Relaxed structures: WMoTe4

Sheets with different numbers of (100) layers were taken from layered WMoTe4, stacked as in the bulk. Indices refer to the conventional cell of the ordered crystal (C2/m). On the hexagonal axes of the simpler crystal in which Mo and W aren't told apart, (100) is of the type {0001}. Each sheet stands free in vacuum, and its atoms and in-plane lattice relaxed.

WMoTe4 (C2/m), relaxed in PBE+D3(BJ) (VASP):
{"group": "C2/m", "cell": {"a": 28.063, "b": 3.498, "c": 6.06, "beta": 102.47}, "sites": [["Mo", "4i", 0.125, 0.5, 0.2925], ["Te", "4i", 0.0585, 0, 0.3911], ["Te", "4i", 0.0586, 0.5, 0.8927], ["Te", "4i", 0.1915, 0.5, 0.0257], ["Te", "4i", 0.1915, 0, 0.5241], ["W", "4i", 0.125, 0, 0.7908]]}

A sheet of WMoTe4 (C2/m), 1 layer, relaxed in PBE+D3(BJ) (VASP):
6
Lattice="3.506 0 0 0 6.0741 0 0 0 16.6465" pbc="T T F"
Te 1.753 1.007 6.503
Te 0 4.053 6.501
W 0 2.029 8.324
Mo 1.753 5.058 8.324
Te 1.753 1.007 10.144
Te 0 4.053 10.146

A sheet of WMoTe4 (C2/m), 2 layers, relaxed in PBE+D3(BJ) (VASP):
12
Lattice="3.5019 0 0 0 6.0667 0 0 0 23.497" pbc="T T F"
Te 1.751 1.005 6.498
Te 0 4.047 6.496
W 0 2.026 8.319
Mo 1.751 5.05 8.318
Te 1.751 1.005 10.141
Te 0 4.048 10.142
Te 0 2.028 13.356
Te 1.751 5.052 13.355
W 1.751 1.007 15.178
Mo 0 4.049 15.179
Te 0 2.028 16.999
Te 1.751 5.052 17.001

A sheet of WMoTe4 (C2/m), 3 layers, relaxed in PBE+D3(BJ) (VASP):
18
Lattice="3.5003 0 0 0 6.0638 0 0 0 30.3473" pbc="T T F"
Te 1.75 1.004 6.489
Te 0 4.046 6.486
W 0 2.025 8.31
Mo 1.75 5.048 8.309
Te 1.75 1.004 10.133
Te 0 4.046 10.134
Te 0 2.027 13.353
Te 1.75 5.049 13.351
W 1.75 1.005 15.173
Mo 0 4.048 15.174
Te 0 2.026 16.993
Te 1.75 5.049 16.997
Te 1.75 1.014 20.213
Te 0 4.036 20.216
Mo 0 2.016 22.039
W 1.75 5.057 22.038
Te 1.75 1.014 23.862
Te 0 4.036 23.859
